Computed properties of MgGeN2 (R3m)

The starting structure is that of GaN (F-43m), with Ga replaced by equal parts of Mg and Ge in one ordered arrangement.

VASP relaxed the cell in PBE, with PBE PAW potentials (N, Mg, Ge_d), a 520 eV cutoff, Gaussian smearing of 0.02 eV. That geometry also served for the hybrid HSE06 (VASP). A copy was also relaxed with the machine-learned potential PET-OMat-S and r2SCAN (GPAW).

Computing times, on virtual CPUs of a shared server
Method | k-points | One run
PBE (VASP) | 10×10×10 | not given
r2SCAN (GPAW) | 10×10×10 | 2.9 min on 8 CPUs
HSE06 (VASP) | 6×6×6 | not given
PET-OMat-S | n/a | under 1 s on 1 CPU
One run is the wall time to compute the 4-atom cell from scratch, at fixed geometry with those k-points, plus any analysis of its bands, orbitals and charges, which differs between methods.

{"space_group": "R3m (No. 160, hexagonal axes)", "abc_angstrom": [3.234, 3.234, 16.304], "angles": [90, 90, 120], "sites": [["N", "3a", 0, 0, 0.6282], ["N", "3a", 0, 0, 0.1173], ["Mg", "3a", 0, 0, 0.4958], ["Ge", "3a", 0, 0, 0.0086]]}

Mg has 4 N at 2.01 to 2.16 Å; Ge has 4 N at 1.77 to 2.02 Å.

At 0 K, PBE finds no imaginary vibration at the zone centre.

Property | PBE | HSE06 | PET-OMat-S | r2SCAN
Band gap (eV) | 0.10 | 1.28 | n/a | 0.60
Formation energy (eV/atom) | −0.372 | n/a | −0.425 | n/a
Volume per atom (Å³) | 12.31 | n/a | 12.32 | 11.96
Bulk modulus (GPa) | 129 | n/a | 125 | n/a
Shear modulus (GPa) | 69 | n/a | 70 | n/a
Debye temperature from elasticity (K) | 580 | n/a | 584 | n/a

The PBE gap is so narrow that the bands may be crossed or inverted. LDA in the program Quantum ESPRESSO disagrees on the formation energy, giving −0.665 eV/atom.

A sample of this composition has been made, with a cell that fits Pna21 (quoted by Råsander et al., 2017).